NdMnGa3 (Pnma)

The starting structure is that of SmNiAl3 (Pnma), with Sm replaced by Nd, Ni replaced by Mn, and Al replaced by Ga.

Method
VASP relaxed the atoms and the lattice in PBE, with PBE PAW potentials (Mn_pv, Ga_d, Nd_3), a 520 eV cutoff, Gaussian smearing of 0.1 eV and 3×6×3 k-points along the computed cell's own vectors. The spins are collinear and spin–orbit coupling is left out, so no moment has an orbital part. An atom's moment is the part within a sphere round it, so the atoms' moments needn't add up to the cell's. In a test, such moments on V to Ni lay typically 0.2 to 0.4 μB from measured ordered moments. In a test, a search of spin orders like the one below ended with antiparallel spins for three in four known antiferromagnets, and with parallel ones for seven in eight ferromagnets.

Computing times, on virtual CPUs of a shared Intel Xeon server
Method | k-points | Work | Runs | Total CPU time
PBE (VASP) | 3×6×3 | 1 cell of 20 atoms, relaxed | 6 | 5.3 h
A total includes any relaxation, mostly from another method's geometry, and further runs for band edges, spin states, other properties or references, whose cells and meshes can differ.

The 4f electrons of Nd are frozen in the core, as in Nd³⁺, so no computed moment includes theirs. By Hund's rules the free ion has 3.27 μB, from spin and orbit together, and a crystal's field can lower that. The PBE formation energy is against the pure elements, each relaxed by the same method, and has no fitted corrections. In a test on known compounds, such values lay typically 0.05 eV per atom from measured enthalpies, and over 0.18 in one case of ten. It doesn't show whether the crystal is stable against other compounds.

Structure
The crystal is orthorhombic (Pnma). Its 20-atom cell in JSON:
{"lattice_angstrom": [[8.5493, 0.0, 0.0], [0.0, 4.2333, 0.0], [0.0, 0.0, 10.731]], "species": ["Mn", "Mn", "Mn", "Mn", "Ga", "Ga", "Ga", "Ga", "Ga", "Ga", "Ga", "Ga", "Ga", "Ga", "Ga", "Ga", "Nd", "Nd", "Nd", "Nd"], "fractional": [[0.0975, 0.25, 0.356], [0.9025, 0.75, 0.644], [0.4025, 0.75, 0.856], [0.5975, 0.25, 0.144], [0.3651, 0.25, 0.7196], [0.6349, 0.75, 0.2804], [0.1349, 0.75, 0.2196], [0.8651, 0.25, 0.7804], [0.0646, 0.25, 0.5909], [0.9354, 0.75, 0.4091], [0.4354, 0.75, 0.0909], [0.5646, 0.25, 0.9091], [0.3762, 0.25, 0.291], [0.6238, 0.75, 0.709], [0.1238, 0.75, 0.791], [0.8762, 0.25, 0.209], [0.192, 0.25, 0.0161], [0.808, 0.75, 0.9839], [0.308, 0.75, 0.5161], [0.692, 0.25, 0.4839]]}

Spin moments in μB, without the 4f electrons of Nd, in the same order of atoms:
PBE: 2.78 2.78 2.78 2.78 −0.04 −0.04 −0.04 −0.04 −0.04 −0.04 −0.04 −0.04 −0.06 −0.06 −0.06 −0.06 0.00 0.00 0.00 0.00

Results
Net spin moment of the 20-atom cell, without the 4f electrons of Nd: PBE gives 11.16 μB
Formation energy: PBE gives −0.372 eV/atom
Volume: PBE gives 19.42 Å³ per atom

In PBE the state given has parallel spins, and no gap or one of under 0.1 eV. Its spins started with sizes of 4 μB on Mn. The crystal was first relaxed from a start with parallel spins, and two other patterns of signs were then tried at that geometry. The first state is the one given. The nearest other had antiparallel spins that cancel, and lay 16 meV per atom of Mn above it. An order that wasn't tried may lie lower. The relaxation kept the symmetry of the atoms and their starting spins. Any distortions of under 0.02 Å were then averaged out.